Orthorhombic TaHf7Si8 from first principles

This crystal was built from ZrTi7Si8 (Pmm2; itself made from TiSi by substitution) by replacing Ti by Hf, then replacing Zr by Ta.

Structure relaxed by r2SCAN in the program VASP. Also run on that structure: WC (GPAW). Relaxed separately: PBEsol (VASP) and the machine-learned potential PET-OMAD-S.

Computing times, on virtual CPUs of a shared server
Method | k-points | One run
r2SCAN (VASP) | 9×5×4 | not given
r2SCAN (GPAW) | 9×5×4 | 8.8 min on 8 CPUs
PBEsol (VASP) | 9×5×4 | not given
WC (GPAW) | 9×5×4 | 3.7 min on 8 CPUs
MS2 (VASP) | 9×5×4 | not given
PET-OMAD-S | n/a | under 1 s on 1 CPU
One run is the wall time to compute the 16-atom cell from scratch, at fixed geometry with those k-points, plus any analysis of its bands, orbitals and charges, which differs between methods.

A machine-learned potential finds that this structure, once disturbed, distorts and gains at least 340 meV per atom. The density of states is a broadened average over interpolated bands, and can be 20% or more from the value at the Fermi level itself.

Orthorhombic, Pmmm (No. 47), with a = 3.823 Å, b = 7.525 Å, c = 9.601 Å
Si 2m (0, 0.255, 0), 4v (1/2, 0.251, 0.245), 2n (0, 0.250, 1/2)
Hf 2r (0, 1/2, 0.245), 1b (1/2, 0, 0), 2q (0, 0, 0.249), 1h (1/2, 1/2, 1/2), 1d (1/2, 0, 1/2)
Ta 1f (1/2, 1/2, 0)

Property | Method and value
Formation energy (eV/atom) | r2SCAN gives −0.415, PBEsol gives −0.505, PET-OMAD-S gives −0.500
Volume per atom (Å³) | r2SCAN gives 17.26, PBEsol gives 16.81, PET-OMAD-S gives 16.98
Density of states within 0.4 eV of E_F (states/eV per atom) | r2SCAN gives 0.45, PBEsol gives 0.50, WC gives 0.51

It has no band gap in r2SCAN, and the states at the Fermi level are mainly Hf d.

At 0 K, PET-OMAD-S finds it unstable, with imaginary vibration at the zone centre (down to 42i cm⁻¹).